Computed properties of ZnSnS2 (Imma)

ZnSnS2 was modelled from MgSnO2 (Imma; itself made from SnO by substitution) by replacing Mg by Zn, then replacing O by S.

VASP relaxed the cell in rev-vdW-DF2, with PBE PAW potentials (S, Zn, Sn_d), a 520 eV cutoff, Gaussian smearing of 0.1 eV.

Computing times, on virtual CPUs of a shared server
Method | k-points | One run
rev-vdW-DF2 (VASP) | 7×7×7 | 1.7 min on 8 CPUs
One run is the wall time to compute the 8-atom cell from scratch, at fixed geometry with those k-points, plus any analysis of its bands, orbitals and charges, which differs between methods.

The cell's proportions changed by 47% as it relaxed. A machine-learned potential finds that this structure, once disturbed, distorts and gains at least 224 meV per atom. The formation energy's elemental references include the S8 molecule.

{"space_group": "Imma (No. 74)", "abc_angstrom": [6.873, 6.89, 8.163], "angles": [90, 90, 90], "sites": [["S", "8g", 0.25, 0.0071, 0.25], ["Zn", "4e", 0, 0.25, 0.2168], ["Sn", "4e", 0, 0.25, 0.6032]]}

Property | rev-vdW-DF2
Formation energy (eV/atom) | −0.393
Volume per atom (Å³) | 24.16

It has no band gap in rev-vdW-DF2.